Relaxed structures: Fe7SnAl4

In Fe7SnAl4, every Fe atom was replaced by Co or Ni. Each began in the structure of Fe7SnAl4, and the atoms and the lattice relaxed within its symmetry.

Fe7SnAl4 (P-3m1), spin-polarized, relaxed in PBEsol:
{"group": "P-3m1", "cell": {"a": 4.083, "c": 10.322}, "sites": [["Al", "2d", "1/3", "2/3", 0.6692], ["Al", "2d", "1/3", "2/3", 0.9239], ["Fe", "1a", 0, 0, 0], ["Fe", "2c", 0, 0, 0.2306], ["Fe", "2d", "1/3", "2/3", 0.1767], ["Fe", "2d", "1/3", "2/3", 0.4067], ["Sn", "1b", 0, 0, 0.5]]}

Fe7SnAl4 (P-3m1), spin-polarized, relaxed in HSEsol (doubtful):
{"group": "P-3m1", "cell": {"a": 4.213, "c": 10.358}, "sites": [["Al", "2d", "1/3", "2/3", 0.6687], ["Al", "2d", "1/3", "2/3", 0.9215], ["Fe", "1a", 0, 0, 0], ["Fe", "2c", 0, 0, 0.2335], ["Fe", "2d", "1/3", "2/3", 0.178], ["Fe", "2d", "1/3", "2/3", 0.4116], ["Sn", "1b", 0, 0, 0.5]]}

Co7SnAl4 (P-3m1), spin-polarized, relaxed in r2SCAN (doubtful):
{"group": "P-3m1", "cell": {"a": 4.071, "c": 10.361}, "sites": [["Al", "2d", "1/3", "2/3", 0.6699], ["Al", "2d", "1/3", "2/3", 0.9263], ["Co", "1a", 0, 0, 0], ["Co", "2c", 0, 0, 0.2333], ["Co", "2d", "1/3", "2/3", 0.1708], ["Co", "2d", "1/3", "2/3", 0.4086], ["Sn", "1b", 0, 0, 0.5]]}

Co7SnAl4 (P-3m1), spin-polarized, relaxed in HSEsol (doubtful):
{"group": "P-3m1", "cell": {"a": 4.086, "c": 10.373}, "sites": [["Al", "2d", "1/3", "2/3", 0.6684], ["Al", "2d", "1/3", "2/3", 0.9271], ["Co", "1a", 0, 0, 0], ["Co", "2c", 0, 0, 0.2306], ["Co", "2d", "1/3", "2/3", 0.1767], ["Co", "2d", "1/3", "2/3", 0.4094], ["Sn", "1b", 0, 0, 0.5]]}

Ni7SnAl4 (P-3m1), relaxed in r2SCAN:
{"group": "P-3m1", "cell": {"a": 4.002, "c": 10.552}, "sites": [["Al", "2d", "1/3", "2/3", 0.6795], ["Al", "2d", "1/3", "2/3", 0.9242], ["Ni", "1a", 0, 0, 0], ["Ni", "2c", 0, 0, 0.2465], ["Ni", "2d", "1/3", "2/3", 0.1543], ["Ni", "2d", "1/3", "2/3", 0.3949], ["Sn", "1b", 0, 0, 0.5]]}

Ni7SnAl4 (P-3m1), relaxed in HSE06:
{"group": "P-3m1", "cell": {"a": 3.984, "c": 10.669}, "sites": [["Al", "2d", "1/3", "2/3", 0.6802], ["Al", "2d", "1/3", "2/3", 0.9235], ["Ni", "1a", 0, 0, 0], ["Ni", "2c", 0, 0, 0.2491], ["Ni", "2d", "1/3", "2/3", 0.1506], ["Ni", "2d", "1/3", "2/3", 0.3942], ["Sn", "1b", 0, 0, 0.5]]}

Ni7SnAl4 (P-3m1), relaxed in HSEsol:
{"group": "P-3m1", "cell": {"a": 3.953, "c": 10.542}, "sites": [["Al", "2d", "1/3", "2/3", 0.6793], ["Al", "2d", "1/3", "2/3", 0.9233], ["Ni", "1a", 0, 0, 0], ["Ni", "2c", 0, 0, 0.2489], ["Ni", "2d", "1/3", "2/3", 0.1515], ["Ni", "2d", "1/3", "2/3", 0.3951], ["Sn", "1b", 0, 0, 0.5]]}
